Relaxed structures: Sb

Films of Sb with (11-20) faces were cut to different thicknesses. Each has the bulk's composition, and bare surfaces. The in-plane lattice was held at the bulk's, and all atoms relaxed.

The (11-20) surface of Sb (R-3m), 13.1 Å film, relaxed in PBE (VASP):
12
Lattice="6.3405 0 0 -0.2918 4.5761 0 0 0 23.9475" pbc="T T F"
Sb 4.914 0.005 6.615
Sb 1.135 4.571 6.615
Sb 1.566 2.231 8.478
Sb 4.482 2.345 8.478
Sb 1.439 0.045 11.014
Sb 4.609 4.531 11.014
Sb 1.585 2.243 12.933
Sb 4.464 2.333 12.933
Sb 1.458 0.057 15.47
Sb 4.591 4.519 15.47
Sb 1.597 2.293 17.333
Sb 4.451 2.283 17.333
